Relaxed structures: Pt2In3

In Pt2In3, every In atom was replaced by Mg, Tl or Pb. Each began in the structure of Pt2In3, and the atoms and the lattice relaxed within its symmetry.

Pt2In3 (P-3m1), relaxed in LDA (VASP):
{"group": "P-3m1", "cell": {"a": 4.509, "c": 5.514}, "sites": [["In", "1a", 0, 0, 0], ["In", "2d", "1/3", "2/3", 0.6492], ["Pt", "2d", "1/3", "2/3", 0.1604]]}

Pt2In3 (P-3m1), relaxed in vdW-DF2 (VASP):
{"group": "P-3m1", "cell": {"a": 4.754, "c": 6.083}, "sites": [["In", "1a", 0, 0, 0], ["In", "2d", "1/3", "2/3", 0.6598], ["Pt", "2d", "1/3", "2/3", 0.1919]]}

Pt2In3 (P-3m1), relaxed in r2SCAN+SOC (our DFT code):
{"group": "P-3m1", "cell": {"a": 4.56, "c": 5.57}, "sites": [["In", "1a", 0, 0, 0], ["In", "2d", "1/3", "2/3", 0.6501], ["Pt", "2d", "1/3", "2/3", 0.1619]]}

Pt2In3 (P-3m1), relaxed in HSE06 (our DFT code):
{"group": "P-3m1", "cell": {"a": 4.585, "c": 5.514}, "sites": [["In", "1a", 0, 0, 0], ["In", "2d", "1/3", "2/3", 0.6496], ["Pt", "2d", "1/3", "2/3", 0.1582]]}

Pt2In3 (P-3m1), relaxed in HSE12s (our DFT code):
{"group": "P-3m1", "cell": {"a": 4.578, "c": 5.509}, "sites": [["In", "1a", 0, 0, 0], ["In", "2d", "1/3", "2/3", 0.6499], ["Pt", "2d", "1/3", "2/3", 0.1586]]}

Pt2Mg3 (P-3m1), relaxed in PBEsol (our DFT code):
{"group": "P-3m1", "cell": {"a": 4.434, "c": 5.359}, "sites": [["Mg", "1a", 0, 0, 0], ["Mg", "2d", "1/3", "2/3", 0.6478], ["Pt", "2d", "1/3", "2/3", 0.1483]]}

Pt2Mg3 (P-3m1), relaxed in vdW-DF2 (VASP):
{"group": "P-3m1", "cell": {"a": 4.533, "c": 5.579}, "sites": [["Mg", "1a", 0, 0, 0], ["Mg", "2d", "1/3", "2/3", 0.6562], ["Pt", "2d", "1/3", "2/3", 0.1713]]}

Pt2Mg3 (P-3m1), relaxed in r2SCAN+SOC (our DFT code):
{"group": "P-3m1", "cell": {"a": 4.439, "c": 5.358}, "sites": [["Mg", "1a", 0, 0, 0], ["Mg", "2d", "1/3", "2/3", 0.6482], ["Pt", "2d", "1/3", "2/3", 0.1491]]}

Pt2Mg3 (P-3m1), relaxed in HSE06 (our DFT code):
{"group": "P-3m1", "cell": {"a": 4.45, "c": 5.386}, "sites": [["Mg", "1a", 0, 0, 0], ["Mg", "2d", "1/3", "2/3", 0.6492], ["Pt", "2d", "1/3", "2/3", 0.1512]]}

Pt2Mg3 (P-3m1), relaxed in HSE12s (our DFT code):
{"group": "P-3m1", "cell": {"a": 4.445, "c": 5.384}, "sites": [["Mg", "1a", 0, 0, 0], ["Mg", "2d", "1/3", "2/3", 0.6498], ["Pt", "2d", "1/3", "2/3", 0.1517]]}

Pt2Mg3 (P-3m1), relaxed in AM05 (SIESTA):
{"group": "P-3m1", "cell": {"a": 4.44, "c": 5.37}, "sites": [["Mg", "1a", 0, 0, 0], ["Mg", "2d", "1/3", "2/3", 0.6481], ["Pt", "2d", "1/3", "2/3", 0.1486]]}

Pt2Tl3 (P-3m1), relaxed in PBEsol (our DFT code):
{"group": "P-3m1", "cell": {"a": 4.738, "c": 5.583}, "sites": [["Pt", "2d", "1/3", "2/3", 0.1467], ["Tl", "1a", 0, 0, 0], ["Tl", "2d", "1/3", "2/3", 0.6439]]}

Pt2Tl3 (P-3m1), relaxed in r2SCAN+SOC (our DFT code):
{"group": "P-3m1", "cell": {"a": 4.789, "c": 5.556}, "sites": [["Pt", "2d", "1/3", "2/3", 0.1448], ["Tl", "1a", 0, 0, 0], ["Tl", "2d", "1/3", "2/3", 0.6426]]}

Pt2Tl3 (P-3m1), relaxed in HSE06 (our DFT code):
{"group": "P-3m1", "cell": {"a": 4.79, "c": 5.575}, "sites": [["Pt", "2d", "1/3", "2/3", 0.1424], ["Tl", "1a", 0, 0, 0], ["Tl", "2d", "1/3", "2/3", 0.6405]]}

Pt2Tl3 (P-3m1), relaxed in HSE12s (our DFT code):
{"group": "P-3m1", "cell": {"a": 4.775, "c": 5.579}, "sites": [["Pt", "2d", "1/3", "2/3", 0.1446], ["Tl", "1a", 0, 0, 0], ["Tl", "2d", "1/3", "2/3", 0.642]]}

Pt2Tl3 (P-3m1), relaxed in AM05 (SIESTA):
{"group": "P-3m1", "cell": {"a": 4.746, "c": 5.607}, "sites": [["Pt", "2d", "1/3", "2/3", 0.1422], ["Tl", "1a", 0, 0, 0], ["Tl", "2d", "1/3", "2/3", 0.641]]}

Pt2Pb3 (P-3m1), relaxed in PBEsol (our DFT code):
{"group": "P-3m1", "cell": {"a": 4.616, "c": 6.434}, "sites": [["Pb", "1a", 0, 0, 0], ["Pb", "2d", "1/3", "2/3", 0.6609], ["Pt", "2d", "1/3", "2/3", 0.1995]]}

Pt2Pb3 (P-3m1), relaxed in LDA (VASP):
{"group": "P-3m1", "cell": {"a": 4.577, "c": 6.406}, "sites": [["Pb", "1a", 0, 0, 0], ["Pb", "2d", "1/3", "2/3", 0.6602], ["Pt", "2d", "1/3", "2/3", 0.2004]]}

Pt2Pb3 (P-3m1), relaxed in vdW-DF2 (VASP):
{"group": "P-3m1", "cell": {"a": 4.794, "c": 7.292}, "sites": [["Pb", "1a", 0, 0, 0], ["Pb", "2d", "1/3", "2/3", 0.6563], ["Pt", "2d", "1/3", "2/3", 0.2182]]}

Pt2Pb3 (P-3m1), relaxed in r2SCAN+SOC (our DFT code):
{"group": "P-3m1", "cell": {"a": 4.561, "c": 6.75}, "sites": [["Pb", "1a", 0, 0, 0], ["Pb", "2d", "1/3", "2/3", 0.6569], ["Pt", "2d", "1/3", "2/3", 0.2072]]}

Pt2Pb3 (P-3m1), relaxed in HSE06 (our DFT code):
{"group": "P-3m1", "cell": {"a": 4.557, "c": 6.714}, "sites": [["Pb", "1a", 0, 0, 0], ["Pb", "2d", "1/3", "2/3", 0.6555], ["Pt", "2d", "1/3", "2/3", 0.1971]]}

Pt2Pb3 (P-3m1), relaxed in HSE12s (our DFT code):
{"group": "P-3m1", "cell": {"a": 4.548, "c": 6.716}, "sites": [["Pb", "1a", 0, 0, 0], ["Pb", "2d", "1/3", "2/3", 0.6553], ["Pt", "2d", "1/3", "2/3", 0.1982]]}

Pt2Pb3 (P-3m1), relaxed in AM05 (SIESTA):
{"group": "P-3m1", "cell": {"a": 4.637, "c": 6.383}, "sites": [["Pb", "1a", 0, 0, 0], ["Pb", "2d", "1/3", "2/3", 0.6582], ["Pt", "2d", "1/3", "2/3", 0.1823]]}

Pt2Pb3 (P-3m1), held on the lattice of Pt2In3, relaxed in r2SCAN (our DFT code):
{"group": "P-3m1", "cell": {"a": 4.564, "c": 5.579}, "sites": [["Pb", "1a", 0, 0, 0], ["Pb", "2d", "1/3", "2/3", 0.6653], ["Pt", "2d", "1/3", "2/3", 0.1847]]}

Pt2Pb3 (P-3m1), held on the lattice of Pt2In3, relaxed in PBEsol (our DFT code):
{"group": "P-3m1", "cell": {"a": 4.545, "c": 5.543}, "sites": [["Pb", "1a", 0, 0, 0], ["Pb", "2d", "1/3", "2/3", 0.6607], ["Pt", "2d", "1/3", "2/3", 0.1761]]}

Pt2Pb3 (P-3m1), held on the lattice of Pt2In3, relaxed in vdW-DF2 (VASP):
{"group": "P-3m1", "cell": {"a": 4.76, "c": 6.066}, "sites": [["Pb", "1a", 0, 0, 0], ["Pb", "2d", "1/3", "2/3", 0.6676], ["Pt", "2d", "1/3", "2/3", 0.198]]}

Pt2Pb3 (P-3m1), held on the lattice of Pt2In3, relaxed in r2SCAN+SOC (our DFT code):
{"group": "P-3m1", "cell": {"a": 4.56, "c": 5.569}, "sites": [["Pb", "1a", 0, 0, 0], ["Pb", "2d", "1/3", "2/3", 0.6671], ["Pt", "2d", "1/3", "2/3", 0.1879]]}

Pt2Pb3 (P-3m1), held on the lattice of Pt2In3, relaxed in HSE06 (our DFT code):
{"group": "P-3m1", "cell": {"a": 4.584, "c": 5.516}, "sites": [["Pb", "1a", 0, 0, 0], ["Pb", "2d", "1/3", "2/3", 0.6667], ["Pt", "2d", "1/3", "2/3", 0.185]]}

Pt2Pb3 (P-3m1), held on the lattice of Pt2In3, relaxed in HSE12s (our DFT code):
{"group": "P-3m1", "cell": {"a": 4.576, "c": 5.511}, "sites": [["Pb", "1a", 0, 0, 0], ["Pb", "2d", "1/3", "2/3", 0.6669], ["Pt", "2d", "1/3", "2/3", 0.1856]]}

Pt2Pb3 (P-3m1), held on the lattice of Pt2In3, relaxed in AM05 (SIESTA):
{"group": "P-3m1", "cell": {"a": 4.551, "c": 5.546}, "sites": [["Pb", "1a", 0, 0, 0], ["Pb", "2d", "1/3", "2/3", 0.6556], ["Pt", "2d", "1/3", "2/3", 0.1671]]}
